Computed properties of MgHg2Zn3S6 (P3m1)

MgHg2Zn3S6 was derived from MgHg2Zn3Te6 (P3m1; itself made from ZnTe by substitution) by replacing Te by S.

Method
We optimised the atoms and lattice with plane-wave r2SCAN in our DFT code, keeping the symmetry. We then ran the hybrid HSE06 (VASP) on the result.

Computing times, on virtual CPUs of a shared AMD EPYC server
Method | k-points | One run
r2SCAN (our DFT code) | 7×7×1 | 33 s on 1 CPU
HSE06 (VASP) | 4×4×1 | not given
One run is the wall time to compute the 12-atom cell from scratch, at fixed geometry with those k-points, plus any analysis of its bands, orbitals and charges, which differs between methods.

Spin-orbit coupling is left out of the properties listed below, though the crystal holds Hg. The formation energy's elemental references include the S8 molecule. For the thermal conductivity, force constants were fitted to randomly displaced supercells, with k-meshes of their own, for the phonons' Boltzmann equation with three-phonon, four-phonon and isotope scattering. The crystal is perfect, ordered and at its 0 K volume, and conduction and scattering by electrons are left out. With r2SCAN or PBEsol, half of about 90 measured crystals came within a fifth and nine in ten within a factor of 2, not counting the softest and most anharmonic, for which no value is given. Heat that tunnels between modes is added, by Wigner's formula. A random alloy can conduct several times less than an ordered one, and tens of times less if its masses differ widely. A learned potential lacks long-range dipole forces, and is typically 10 to 25% from DFT.

Properties
Property | Method and value
Band gap (eV) | r2SCAN gives 1.23, HSE06 gives 1.85
Formation energy (eV/atom) | r2SCAN gives −0.817
Volume per atom (Å³) | r2SCAN gives 22.12
Mean lattice thermal conductivity at 300 K (W/(m K)) | r2SCAN gives 2.48

In r2SCAN the gap is direct; the valence edge is mainly S p; the conduction edge is mainly Hg s, S s and Zn s. The machine-learned potential PET-OMAD-S+D3(BJ) disagrees on the mean lattice thermal conductivity at 300 K, giving 1.82 W/(m K). LDA in the program VASP disagrees on the band gap, giving 0.75 eV.

Stability
At 0 K, r2SCAN finds no imaginary vibration at the zone centre, though PBEsol in our DFT code finds a vibration that is very soft or unstable.

Structure
data_MgHg2Zn3S6
_symmetry_space_group_name_H-M 'P3m1'
_symmetry_Int_Tables_number 156
_cell_length_a 3.95
_cell_length_b 3.95
_cell_length_c 19.646
_cell_angle_alpha 90
_cell_angle_beta 90
_cell_angle_gamma 120
loop_
_atom_site_label
_atom_site_fract_x
_atom_site_fract_y
_atom_site_fract_z
Mg1 0.3333 0.6667 0.5039
Zn1 0 0 0.0044
Zn2 0.3333 0.6667 0.1596
Zn3 0 0 0.6656
S1 0 0 0.1234
S2 0.3333 0.6667 0.278
S3 0 0 0.4619
S4 0.3333 0.6667 0.6287
S5 0 0 0.7838
S6 0.3333 0.6667 0.968
Hg1 0 0 0.3334
Hg2 0.3333 0.6667 0.8393